Crystal record: Li2ZnGeTe2Se2 (P1)

This crystal was built from Cu2ZnGeTe4 (I-4) by replacing 50% of the Te by Se in an ordered pattern, then replacing Cu by Li.

r2SCAN: meta-GGA DFT (our DFT code), gave the structure
HSE06: hybrid DFT (VASP), at the r2SCAN geometry
PBEsol: plane-wave DFT (our DFT code), relaxed for itself

Computing times, on virtual CPUs of a shared AMD EPYC server
Method | k-points | One run
r2SCAN (our DFT code) | 5×5×6 | 3.2 min on 1 CPU
PBEsol (our DFT code) | 5×5×6 | 1.9 min on 1 CPU
mBJ (VASP) | 5×5×6 | not given
B3LYP (VASP) | 3×3×3 | not given
HSE06 (VASP) | 3×3×3 | not given
One run is the wall time to compute the 8-atom cell from scratch, at fixed geometry with those k-points, plus any analysis of its bands, orbitals and charges, which differs between methods.

Spin-orbit coupling is left out of the properties listed below, though the crystal holds Te.

Band gap (eV): r2SCAN gives 1.70, HSE06 gives 2.21, PBEsol gives 1.29
Formation energy (eV/atom): r2SCAN gives −0.757, PBEsol gives −0.610
Volume per atom (Å³): r2SCAN gives 26.52, PBEsol gives 25.89
Mean static permittivity: PBEsol gives 10.2
Bulk modulus (GPa): PBEsol gives 33
Harmonic-mean hole mass (m_e): r2SCAN gives 0.41, PBEsol gives 0.34

In r2SCAN the gap is indirect; the valence edge is mainly Te p and Se p; the conduction edge is mainly Te p, Ge s and Se p.

At 0 K, r2SCAN finds no imaginary vibration at the zone centre.

The crystal is triclinic (P1). Its primitive cell in POSCAR format:
Li2ZnGeTe2Se2
1.0
-2.9905 3.0085 5.5653
3.1407 -3.1274 5.6959
2.9966 3.1333 -5.6235
Li Zn Ge Se Te
2 1 1 2 2
Direct
0.996 0.0403 0.0375
0.2204 0.748 0.4684
0.4988 0.4766 0.9751
0.7694 0.2461 0.5155
0.8573 0.3651 0.9663
0.1221 0.1402 0.5163
0.6476 0.6062 0.4946
0.3884 0.8775 0.0264

Li has 2 Se at 2.52 to 2.59 and 2 Te at 2.73 to 2.84 Å; Zn has 2 Se at 2.46 and 2 Te at 2.63 to 2.64 Å; Ge has 2 Se at 2.39 and 2 Te at 2.59 Å.